Relaxed structures: CaCd2P2

In CaCd2P2, every Ca atom was replaced by Sr or Ba. Each began in the structure of CaCd2P2, and the atoms and the lattice relaxed within its symmetry.

CaCd2P2 (P-3m1), relaxed in r2SCAN-L (VASP):
{"group": "P-3m1", "cell": {"a": 4.295, "c": 7.034}, "sites": [["Ca", "1a", 0, 0, 0], ["Cd", "2d", "1/3", "2/3", 0.362], ["P", "2d", "1/3", "2/3", 0.7622]]}

SrCd2P2 (P-3m1), relaxed in r2SCAN-L (VASP):
{"group": "P-3m1", "cell": {"a": 4.368, "c": 7.298}, "sites": [["Cd", "2d", "1/3", "2/3", 0.3653], ["P", "2d", "1/3", "2/3", 0.7478], ["Sr", "1a", 0, 0, 0]]}

SrCd2P2 (P-3m1), relaxed in vdW-DF-cx (SIESTA):
{"group": "P-3m1", "cell": {"a": 4.343, "c": 7.199}, "sites": [["Cd", "2d", "1/3", "2/3", 0.3662], ["P", "2d", "1/3", "2/3", 0.7502], ["Sr", "1a", 0, 0, 0]]}

BaCd2P2 (P-3m1), relaxed in r2SCAN-L (VASP):
{"group": "P-3m1", "cell": {"a": 4.437, "c": 7.575}, "sites": [["Ba", "1a", 0, 0, 0], ["Cd", "2d", "1/3", "2/3", 0.3686], ["P", "2d", "1/3", "2/3", 0.7349]]}

BaCd2P2 (P-3m1), relaxed in vdW-DF-cx (SIESTA):
{"group": "P-3m1", "cell": {"a": 4.405, "c": 7.484}, "sites": [["Ba", "1a", 0, 0, 0], ["Cd", "2d", "1/3", "2/3", 0.3698], ["P", "2d", "1/3", "2/3", 0.7371]]}

SrCd2P2 (P-3m1), held on the lattice of CaCd2P2, relaxed in r2SCAN (VASP):
{"group": "P-3m1", "cell": {"a": 4.294, "c": 7.052}, "sites": [["Cd", "2d", "1/3", "2/3", 0.3635], ["P", "2d", "1/3", "2/3", 0.7499], ["Sr", "1a", 0, 0, 0]]}

SrCd2P2 (P-3m1), held on the lattice of CaCd2P2, relaxed in r2SCAN-L (VASP):
{"group": "P-3m1", "cell": {"a": 4.295, "c": 7.034}, "sites": [["Cd", "2d", "1/3", "2/3", 0.3636], ["P", "2d", "1/3", "2/3", 0.752], ["Sr", "1a", 0, 0, 0]]}

SrCd2P2 (P-3m1), held on the lattice of CaCd2P2, relaxed in vdW-DF-cx (SIESTA):
{"group": "P-3m1", "cell": {"a": 4.278, "c": 6.943}, "sites": [["Cd", "2d", "1/3", "2/3", 0.3642], ["P", "2d", "1/3", "2/3", 0.7547], ["Sr", "1a", 0, 0, 0]]}
